Crystal record: Sr2SF2 (I4/mmm)

Sr2SF2 was modelled from Ca2SeF2 (I4/mmm) by replacing Se by S, then replacing Ca by Sr.

r2SCAN: meta-GGA DFT (our DFT code), gave the structure
HSE06: hybrid DFT (our DFT code), at the r2SCAN geometry
PBEsol: plane-wave DFT (our DFT code), relaxed for itself
SevenNet-l3i5+D3(BJ): machine-learned potential, relaxed for itself

Computing times, on virtual CPUs of a shared Intel Xeon server
Method | k-points | One run
r2SCAN (our DFT code) | 6×6×6 | 30 s on 1 CPU
PBEsol (our DFT code) | 6×6×6 | 20 s on 1 CPU
MGGAC (VASP) | 6×6×6 | not given
r2SCAN+D4 (our DFT code) | 6×6×6 | 19 s on 1 CPU
M05-2X (VASP) | 4×4×4 | not given
HSE06 (our DFT code) | 4×4×4 | 49 s on 1 CPU
HSE06+BSE (VASP) | 7×7×7 | not given
SevenNet-l3i5+D3(BJ) | n/a | under 1 s on 1 CPU
One run is the wall time to compute the 5-atom cell from scratch, at fixed geometry with those k-points, plus any analysis of its bands, orbitals and charges, which differs between methods. The time of a method with +BSE in its name includes its semilocal bands and screening, but not the run whose gap it borrows.

The formation energy's elemental references include the S8 molecule.

The crystal is tetragonal (I4/mmm). Its primitive cell in extended XYZ format, in Å:
5
Lattice="-3.8954 0 0 0 -3.8954 0 1.9477 1.9477 6.4139" pbc="T T T"
F 0 -1.948 3.207
F -1.948 0 3.207
Sr 0 0 4.683
Sr -1.948 -1.948 1.731
S 0 0 0

Sr has 4 F at 2.44 and 4 S at 3.25 Å.

At 0 K, r2SCAN finds no imaginary vibration at the zone centre.

Property | r2SCAN | HSE06 | PBEsol | SevenNet-l3i5+D3(BJ)
Band gap (eV) | 4.04 | 4.67 | 3.50 | n/a
Formation energy (eV/atom) | −3.456 | n/a | −3.171 | −3.283
Volume per atom (Å³) | 19.46 | n/a | 18.96 | 19.35
Mean static permittivity | 12.4 | n/a | 13.5 | n/a
Bulk modulus (GPa) | n/a | n/a | 58 | 58
Harmonic-mean electron mass (m_e) | 0.757 | n/a | 0.719 | n/a
Long-wavelength refractive index | 1.85 | n/a | 1.94 | n/a

In r2SCAN the gap is indirect; the valence edge is mainly S p; the conduction edge is mainly Sr d. M05-2X typically makes a semiconductor's gap 2.1 eV too wide. The hybrid M05-2X in the program VASP disagrees on the band gap, giving 7.12 eV. Excitons were added by the Bethe-Salpeter equation (HSE06+BSE, in VASP), on PBEsol bands moved rigidly to the gap of HSE06. In tests, such excitons' binding energies lay up to 35% above those of published calculations. The ions are held still. In a polar crystal their screening weakens the real binding, at times severalfold if it is well under 1 eV. The equation's k-mesh and limited bands can put its refractive index 5% off, or 10% near the absorption edge. HSE06's gap is often 1 to 3 eV too narrow in a wide-gap crystal, and about 1 eV in a thin film, which puts the excitons too low by as much, and an index up to 15% too high. In HSE06+BSE, the lowest direct exciton's binding energy is 0.67 eV, the lowest bright exciton's energy is 4.07 eV and the mean refractive index at 589 nm is 2.07. The binding energy counts from the smallest direct gap, and that exciton is bright. The cohesive energies that follow leave out zero-point motion and spin-orbit coupling. Auxiliary-field quantum Monte Carlo (AFQMC, in our DFT code with VASP) gives a cohesive energy of 5.06 ± 0.09 eV/atom at the r2SCAN geometry, while PBEsol gives 5.10, r2SCAN gives 5.09, Hartree-Fock gives 3.76 and the RPA on Hartree-Fock's orbitals gives 4.84.